Relaxed structures: TlNiGaF6

In TlNiGaF6, every Ga atom was replaced by Al, Sc or In. Each began in the structure of TlNiGaF6, and the atoms and the lattice relaxed within its symmetry.

TlNiGaF6 (P312), spin-polarized, relaxed in r2SCAN (VASP) (doubtful: two programs disagree under PBEsol):
{"group": "P312", "cell": {"a": 5.219, "c": 6.057}, "sites": [["F", "6l", 0.3822, 0.014, 0.6765], ["Ga", "1f", "2/3", "1/3", 0.5], ["Ni", "1d", "1/3", "2/3", 0.5], ["Tl", "1a", 0, 0, 0]]}

TlNiGaF6 (P312), spin-polarized, relaxed in PBEsol (GPAW) (doubtful: two programs disagree under PBEsol):
{"group": "P312", "cell": {"a": 5.239, "c": 6.012}, "sites": [["F", "6l", 0.3803, 0.0101, 0.6798], ["Ga", "1f", "2/3", "1/3", 0.5], ["Ni", "1d", "1/3", "2/3", 0.5], ["Tl", "1a", 0, 0, 0]]}

TlNiGaF6 (P312), spin-polarized, relaxed in SCAN+rVV10 (VASP):
{"group": "P312", "cell": {"a": 5.193, "c": 5.989}, "sites": [["F", "6l", 0.3815, 0.0136, 0.6782], ["Ga", "1f", "2/3", "1/3", 0.5], ["Ni", "1d", "1/3", "2/3", 0.5], ["Tl", "1a", 0, 0, 0]]}

TlNiGaF6 (P312), spin-polarized, relaxed in optB88-vdW (SIESTA):
{"group": "P312", "cell": {"a": 5.257, "c": 5.943}, "sites": [["F", "6l", 0.3832, 0.0112, 0.6845], ["Ga", "1f", "2/3", "1/3", 0.5], ["Ni", "1d", "1/3", "2/3", 0.5], ["Tl", "1a", 0, 0, 0]]}

TlNiAlF6 (P312), spin-polarized, relaxed in PBEsol (GPAW):
{"group": "P312", "cell": {"a": 5.127, "c": 6.026}, "sites": [["Al", "1f", "2/3", "1/3", 0.5], ["F", "6l", 0.3871, 0.0251, 0.6725], ["Ni", "1d", "1/3", "2/3", 0.5], ["Tl", "1a", 0, 0, 0]]}

TlNiAlF6 (P312), spin-polarized, relaxed in SCAN+rVV10 (VASP):
{"group": "P312", "cell": {"a": 5.085, "c": 6.006}, "sites": [["Al", "1f", "2/3", "1/3", 0.5], ["F", "6l", 0.3876, 0.0273, 0.6711], ["Ni", "1d", "1/3", "2/3", 0.5], ["Tl", "1a", 0, 0, 0]]}

TlNiAlF6 (P312), spin-polarized, relaxed in optB88-vdW (SIESTA):
{"group": "P312", "cell": {"a": 5.174, "c": 5.986}, "sites": [["Al", "1f", "2/3", "1/3", 0.5], ["F", "6l", 0.3879, 0.024, 0.6764], ["Ni", "1d", "1/3", "2/3", 0.5], ["Tl", "1a", 0, 0, 0]]}

TlNiScF6 (P312), spin-polarized, relaxed in PBEsol (GPAW):
{"group": "P312", "cell": {"a": 5.371, "c": 5.985}, "sites": [["F", "6l", 0.002, 0.3784, 0.6851], ["Ni", "1d", "1/3", "2/3", 0.5], ["Sc", "1f", "2/3", "1/3", 0.5], ["Tl", "1a", 0, 0, 0]]}

TlNiScF6 (P312), spin-polarized, relaxed in SCAN+rVV10 (VASP):
{"group": "P312", "cell": {"a": 5.377, "c": 5.918}, "sites": [["F", "6l", 0.0031, 0.379, 0.6862], ["Ni", "1d", "1/3", "2/3", 0.5], ["Sc", "1f", "2/3", "1/3", 0.5], ["Tl", "1a", 0, 0, 0]]}

TlNiScF6 (P312), spin-polarized, relaxed in optB88-vdW (SIESTA):
{"group": "P312", "cell": {"a": 5.415, "c": 5.853}, "sites": [["F", "6l", 0.0015, 0.3814, 0.692], ["Ni", "1d", "1/3", "2/3", 0.5], ["Sc", "1f", "2/3", "1/3", 0.5], ["Tl", "1a", 0, 0, 0]]}

TlNiInF6 (P312), spin-polarized, relaxed in PBEsol (GPAW) (doubtful: two programs disagree under PBEsol):
{"group": "P312", "cell": {"a": 5.465, "c": 5.921}, "sites": [["F", "6l", 0.0117, 0.3801, 0.6885], ["In", "1f", "2/3", "1/3", 0.5], ["Ni", "1d", "1/3", "2/3", 0.5], ["Tl", "1a", 0, 0, 0]]}

TlNiInF6 (P312), spin-polarized, relaxed in SCAN+rVV10 (VASP):
{"group": "P312", "cell": {"a": 5.453, "c": 5.883}, "sites": [["F", "6l", 0.0116, 0.3806, 0.6893], ["In", "1f", "2/3", "1/3", 0.5], ["Ni", "1d", "1/3", "2/3", 0.5], ["Tl", "1a", 0, 0, 0]]}

TlNiInF6 (P312), spin-polarized, relaxed in optB88-vdW (SIESTA):
{"group": "P312", "cell": {"a": 5.542, "c": 5.703}, "sites": [["F", "6l", 0.0136, 0.3873, 0.7001], ["In", "1f", "2/3", "1/3", 0.5], ["Ni", "1d", "1/3", "2/3", 0.5], ["Tl", "1a", 0, 0, 0]]}

TlNiInF6 (P312), held on the lattice of TlNiGaF6, spin-polarized, relaxed in r2SCAN (VASP):
{"group": "P312", "cell": {"a": 5.219, "c": 6.058}, "sites": [["F", "6l", 0.0138, 0.3708, 0.6902], ["In", "1f", "2/3", "1/3", 0.5], ["Ni", "1d", "1/3", "2/3", 0.5], ["Tl", "1a", 0, 0, 0]]}

TlNiInF6 (P312), held on the lattice of TlNiGaF6, spin-polarized, relaxed in PBEsol (GPAW):
{"group": "P312", "cell": {"a": 5.239, "c": 6.012}, "sites": [["F", "6l", 0.0136, 0.3724, 0.6917], ["In", "1f", "2/3", "1/3", 0.5], ["Ni", "1d", "1/3", "2/3", 0.5], ["Tl", "1a", 0, 0, 0]]}

TlNiInF6 (P312), held on the lattice of TlNiGaF6, spin-polarized, relaxed in SCAN+rVV10 (VASP):
{"group": "P312", "cell": {"a": 5.193, "c": 5.989}, "sites": [["F", "6l", 0.014, 0.3708, 0.692], ["In", "1f", "2/3", "1/3", 0.5], ["Ni", "1d", "1/3", "2/3", 0.5], ["Tl", "1a", 0, 0, 0]]}

TlNiInF6 (P312), held on the lattice of TlNiGaF6, spin-polarized, relaxed in optB88-vdW (SIESTA):
{"group": "P312", "cell": {"a": 5.257, "c": 5.944}, "sites": [["F", "6l", 0.0159, 0.3761, 0.699], ["In", "1f", "2/3", "1/3", 0.5], ["Ni", "1d", "1/3", "2/3", 0.5], ["Tl", "1a", 0, 0, 0]]}
